Crystal record: Ta2VP3 (P-6)

This crystal was built from Ta2NbN3 (P-6; itself made from TaN by substitution) by replacing Nb by V, then replacing N by P.

We optimised the atoms and lattice with plane-wave PBEsol in GPAW, keeping the symmetry. For comparison we relaxed it with the machine-learned potential PET-OMat-S.

Computing times, on virtual CPUs of a shared server
Method | k-points | One run
PBEsol (GPAW) | 7×7×11 | 3.1 min on 2 CPUs
r2SCAN+rVV10 (VASP) | 7×7×11 | not given
PET-OMat-S | n/a | under 1 s on 1 CPU
One run is the wall time to compute the 6-atom cell from scratch, at fixed geometry with those k-points, plus any analysis of its bands, orbitals and charges, which differs between methods.

A machine-learned potential finds that this structure, once disturbed, distorts and gains at least 570 meV per atom. The density of states is a broadened average over interpolated bands, and can be 20% or more from the value at the Fermi level itself. The formation energy's elemental references include orthorhombic P.

Property | PBEsol | PET-OMat-S
Formation energy (eV/atom) | −0.350 | −0.281
Volume per atom (Å³) | 16.65 | 17.06
Bulk modulus (GPa) | n/a | 142
Density of states at E_F (states/eV per atom) | 0.49 | n/a
Shear modulus (GPa) | n/a | 35
Highest phonon at Γ (cm⁻¹) | n/a | 409

It has no band gap in PBEsol, and the states at the Fermi level are mainly V d and Ta d. Local-orbital vdW-DF-cx in the program SIESTA disagrees on the shear modulus, giving 51 GPa.

At 0 K, local-orbital vdW-DF-cx in the program SIESTA finds a vibration that is very soft or unstable.

The crystal is hexagonal (P-6). Its primitive cell in extended XYZ format, in Å:
6
Lattice="3.0434 5.2714 0 3.0434 -5.2714 0 0 0 -3.1135" pbc="T T T"
P 2.387 -3.59 0
P 1.785 -0.272 0
P 4.959 -1.41 0
V 0 0 -1.557
Ta 3.043 1.757 0
Ta 3.043 -1.757 -1.557